Relaxed structures: AuCuIn4

In AuCuIn4, a fraction x of the Au atoms was replaced by Ag. Every composition used one cell of 12 atoms with 2 of these sites, and the atoms and the lattice relaxed.

AuCuIn4 (P4/mmm), relaxed in PBEsol (our DFT code):
{"group": "P4/mmm", "cell": {"a": 4.494, "c": 6.487}, "sites": [["Au", "1d", 0.5, 0.5, 0.5], ["Cu", "1a", 0, 0, 0], ["In", "4i", 0, 0.5, 0.2359]]}

AuCuIn4 (P4/mmm), relaxed in mBEEF (VASP):
{"group": "P4/mmm", "cell": {"a": 4.518, "c": 6.455}, "sites": [["Au", "1d", 0.5, 0.5, 0.5], ["Cu", "1a", 0, 0, 0], ["In", "4i", 0, 0.5, 0.2378]]}

AuCuIn4 (P4/mmm), relaxed in HSE06 (our DFT code):
{"group": "P4/mmm", "cell": {"a": 4.545, "c": 6.531}, "sites": [["Au", "1d", 0.5, 0.5, 0.5], ["Cu", "1a", 0, 0, 0], ["In", "4i", 0, 0.5, 0.237]]}

AuCuIn4 (P4/mmm), relaxed in HSE12+SOC (our DFT code):
{"group": "P4/mmm", "cell": {"a": 4.545, "c": 6.447}, "sites": [["Au", "1d", 0.5, 0.5, 0.5], ["Cu", "1a", 0, 0, 0], ["In", "4i", 0, 0.5, 0.2388]]}

AgAuCu2In8 (I4/mmm), relaxed in PBEsol (our DFT code):
{"group": "I4/mmm", "cell": {"a": 6.35, "c": 13.019}, "sites": [["Ag", "2b", 0, 0, 0.5], ["Au", "2a", 0, 0, 0], ["Cu", "4d", 0, 0.5, 0.25], ["In", "16m", 0.2496, 0.2496, 0.3677]]}

AgAuCu2In8 (I4/mmm), relaxed in mBEEF (VASP):
{"group": "I4/mmm", "cell": {"a": 6.383, "c": 13.022}, "sites": [["Ag", "2b", 0, 0, 0.5], ["Au", "2a", 0, 0, 0], ["Cu", "4d", 0, 0.5, 0.25], ["In", "16m", 0.2498, 0.2498, 0.132]]}

AgAuCu2In8 (I4/mmm), relaxed in HSE06 (our DFT code):
{"group": "I4/mmm", "cell": {"a": 6.426, "c": 13.148}, "sites": [["Ag", "2b", 0, 0, 0.5], ["Au", "2a", 0, 0, 0], ["Cu", "4d", 0, 0.5, 0.25], ["In", "16m", 0.25, 0.25, 0.3678]]}

AgAuCu2In8 (I4/mmm), relaxed in HSE12+SOC (our DFT code):
{"group": "I4/mmm", "cell": {"a": 6.411, "c": 13.073}, "sites": [["Ag", "2b", 0, 0, 0.5], ["Au", "2a", 0, 0, 0], ["Cu", "4d", 0, 0.5, 0.25], ["In", "16m", 0.2499, 0.2499, 0.1319]]}

AgCuIn4 (P4/mmm), relaxed in PBEsol (our DFT code):
{"group": "P4/mmm", "cell": {"a": 4.487, "c": 6.539}, "sites": [["Ag", "1d", 0.5, 0.5, 0.5], ["Cu", "1a", 0, 0, 0], ["In", "4i", 0, 0.5, 0.2346]]}

AgCuIn4 (P4/mmm), relaxed in HSE06 (our DFT code):
{"group": "P4/mmm", "cell": {"a": 4.542, "c": 6.636}, "sites": [["Ag", "1d", 0.5, 0.5, 0.5], ["Cu", "1a", 0, 0, 0], ["In", "4i", 0, 0.5, 0.2339]]}

AgCuIn4 (P4/mmm), relaxed in HSE12+SOC (our DFT code):
{"group": "P4/mmm", "cell": {"a": 4.527, "c": 6.619}, "sites": [["Ag", "1d", 0.5, 0.5, 0.5], ["Cu", "1a", 0, 0, 0], ["In", "4i", 0, 0.5, 0.2337]]}
